Trigonal WSn2S4Se2 from first principles

This crystal was built from WV2S4Se2 (P3m1) by replacing V by Sn.

Method
r2SCAN+D3(BJ): meta-GGA DFT (VASP), gave the structure
HSE06+D3(BJ): hybrid DFT (VASP), at the r2SCAN+D3(BJ) geometry
BEEF-vdW: plane-wave DFT (VASP), relaxed for itself

Computing times, on virtual CPUs of a shared Intel Xeon server
Method | k-points | One run
r2SCAN+D3(BJ) (VASP) | 12×12×2 | 2.2 min on 6 CPUs
BEEF-vdW (VASP) | 12×12×2 | 3.8 min on 4 CPUs
r2SCAN+rVV10 (VASP) | 12×12×2 | 33 min on 2 CPUs
HSE06+D3(BJ) (VASP) | 12×12×2 | 53 min on 16 CPUs
One run is the wall time to compute the 9-atom cell from scratch, at fixed geometry with those k-points, plus any analysis of its bands, orbitals and charges, which differs between methods. HSE06+D3(BJ) (VASP) takes its exact exchange from every second k-point along each axis.

A machine-learned potential finds that this structure, once disturbed, distorts and gains at least 170 meV per atom. Spin-orbit coupling is left out of the properties listed below, though the crystal holds W. The formation energy's elemental references include the S8 molecule. BEEF-vdW is a GGA with nonlocal correlation for dispersion forces, fitted with surface chemistry in mind. BEEF-vdW typically makes a semiconductor's gap 0.9 eV too narrow.

Structure
data_WSn2S4Se2
_symmetry_space_group_name_H-M 'P3m1'
_symmetry_Int_Tables_number 156
_cell_length_a 3.483
_cell_length_b 3.483
_cell_length_c 19.295
_cell_angle_alpha 90
_cell_angle_beta 90
_cell_angle_gamma 120
loop_
_atom_site_label
_atom_site_fract_x
_atom_site_fract_y
_atom_site_fract_z
S1 0 0 0.2347
S2 0 0 0.4017
S3 0.3333 0.6667 0.082
S4 0.3333 0.6667 0.915
Sn1 0 0 0.9987
Sn2 0.3333 0.6667 0.318
Se1 0.3333 0.6667 0.5584
Se2 0.3333 0.6667 0.7246
W1 0 0 0.6415

Sn has 6 S at 2.57 to 2.58 Å; W has 6 Se at 2.57 Å.

Properties
Method | Band gap (eV) | Formation energy (eV/atom) | Volume per atom (Å³)
r2SCAN+D3(BJ) | 0.00 | −0.333 | 22.53
HSE06+D3(BJ) | 0.12 | n/a | n/a
BEEF-vdW | 0.00 | −0.225 | 24.71

It has no band gap in r2SCAN+D3(BJ).